Relaxed structures: In3B2SbAs4

A uniaxial stress strained In3B2SbAs4 along [100]. Positive strain is tensile. Indices refer to the conventional cell of the ordered crystal (Imm2). The atoms and the rest of the lattice relaxed, so that the only stress is the imposed one.

In3B2SbAs4 (Imm2), -1.2% uniaxial strain along [100], relaxed in r2SCAN (VASP):
{"group": "Imm2", "cell": {"a": 3.843, "b": 3.99, "c": 29.958}, "sites": [["As", "2a", 0, 0, 0.2151], ["As", "2a", 0, 0, 0.6023], ["As", "2a", 0, 0, 0.7873], ["As", "2a", 0, 0, 0.989], ["B", "2b", 0, 0.5, 0.2502], ["B", "2b", 0, 0.5, 0.4514], ["In", "2b", 0, 0.5, 0.0454], ["In", "2b", 0, 0.5, 0.6571], ["In", "2b", 0, 0.5, 0.8424], ["Sb", "2a", 0, 0, 0.4097]]}

In3B2SbAs4 (Imm2), -1.2% uniaxial strain along [100], relaxed in PBEsol (VASP):
{"group": "Imm2", "cell": {"a": 3.783, "b": 3.986, "c": 29.926}, "sites": [["As", "2a", 0, 0, 0.2162], ["As", "2a", 0, 0, 0.6027], ["As", "2a", 0, 0, 0.7869], ["As", "2a", 0, 0, 0.9887], ["B", "2b", 0, 0.5, 0.25], ["B", "2b", 0, 0.5, 0.4514], ["In", "2b", 0, 0.5, 0.045], ["In", "2b", 0, 0.5, 0.6572], ["In", "2b", 0, 0.5, 0.8418], ["Sb", "2a", 0, 0, 0.4103]]}

In3B2SbAs4 (Imm2), -2.4% uniaxial strain along [100], relaxed in r2SCAN (VASP):
{"group": "Imm2", "cell": {"a": 3.797, "b": 4.005, "c": 30.05}, "sites": [["As", "2a", 0, 0, 0.2155], ["As", "2a", 0, 0, 0.6026], ["As", "2a", 0, 0, 0.7873], ["As", "2a", 0, 0, 0.9892], ["B", "2b", 0, 0.5, 0.2498], ["B", "2b", 0, 0.5, 0.4515], ["In", "2b", 0, 0.5, 0.0453], ["In", "2b", 0, 0.5, 0.6569], ["In", "2b", 0, 0.5, 0.8418], ["Sb", "2a", 0, 0, 0.41]]}

In3B2SbAs4 (Imm2), -2.4% uniaxial strain along [100], relaxed in PBEsol (VASP):
{"group": "Imm2", "cell": {"a": 3.737, "b": 3.997, "c": 30.031}, "sites": [["As", "2b", 0, 0.5, 0.2165], ["As", "2b", 0, 0.5, 0.6029], ["As", "2b", 0, 0.5, 0.787], ["As", "2b", 0, 0.5, 0.9888], ["B", "2a", 0, 0, 0.2498], ["B", "2a", 0, 0, 0.4512], ["In", "2a", 0, 0, 0.0447], ["In", "2a", 0, 0, 0.657], ["In", "2a", 0, 0, 0.8416], ["Sb", "2b", 0, 0.5, 0.4105]]}

In3B2SbAs4 (Imm2), -3.6% uniaxial strain along [100], relaxed in r2SCAN (VASP):
{"group": "Imm2", "cell": {"a": 3.75, "b": 4.015, "c": 30.148}, "sites": [["As", "2b", 0, 0.5, 0.2158], ["As", "2b", 0, 0.5, 0.6029], ["As", "2b", 0, 0.5, 0.7873], ["As", "2b", 0, 0.5, 0.9893], ["B", "2a", 0, 0, 0.2497], ["B", "2a", 0, 0, 0.4515], ["In", "2a", 0, 0, 0.0451], ["In", "2a", 0, 0, 0.6568], ["In", "2a", 0, 0, 0.8415], ["Sb", "2b", 0, 0.5, 0.4103]]}

In3B2SbAs4 (Imm2), -3.6% uniaxial strain along [100], relaxed in PBEsol (VASP):
{"group": "Imm2", "cell": {"a": 3.691, "b": 4.011, "c": 30.134}, "sites": [["As", "2b", 0, 0.5, 0.2168], ["As", "2b", 0, 0.5, 0.6032], ["As", "2b", 0, 0.5, 0.7871], ["As", "2b", 0, 0.5, 0.9888], ["B", "2a", 0, 0, 0.2498], ["B", "2a", 0, 0, 0.4511], ["In", "2a", 0, 0, 0.0443], ["In", "2a", 0, 0, 0.6567], ["In", "2a", 0, 0, 0.8414], ["Sb", "2b", 0, 0.5, 0.4109]]}

In3B2SbAs4 (Imm2), -3.6% uniaxial strain along [100], other dimensions held, relaxed in r2SCAN (VASP):
{"group": "Imm2", "cell": {"a": 3.75, "b": 3.973, "c": 29.853}, "sites": [["As", "2b", 0, 0.5, 0.2159], ["As", "2b", 0, 0.5, 0.6028], ["As", "2b", 0, 0.5, 0.7872], ["As", "2b", 0, 0.5, 0.9891], ["B", "2a", 0, 0, 0.2497], ["B", "2a", 0, 0, 0.4514], ["In", "2a", 0, 0, 0.0451], ["In", "2a", 0, 0, 0.657], ["In", "2a", 0, 0, 0.8417], ["Sb", "2b", 0, 0.5, 0.4101]]}

In3B2SbAs4 (Imm2), -3.6% uniaxial strain along [100], other dimensions held, relaxed in PBEsol (VASP):
{"group": "Imm2", "cell": {"a": 3.691, "b": 3.974, "c": 29.825}, "sites": [["As", "2b", 0, 0.5, 0.2168], ["As", "2b", 0, 0.5, 0.6031], ["As", "2b", 0, 0.5, 0.787], ["As", "2b", 0, 0.5, 0.9887], ["B", "2a", 0, 0, 0.2498], ["B", "2a", 0, 0, 0.4511], ["In", "2a", 0, 0, 0.0445], ["In", "2a", 0, 0, 0.6569], ["In", "2a", 0, 0, 0.8415], ["Sb", "2b", 0, 0.5, 0.4107]]}
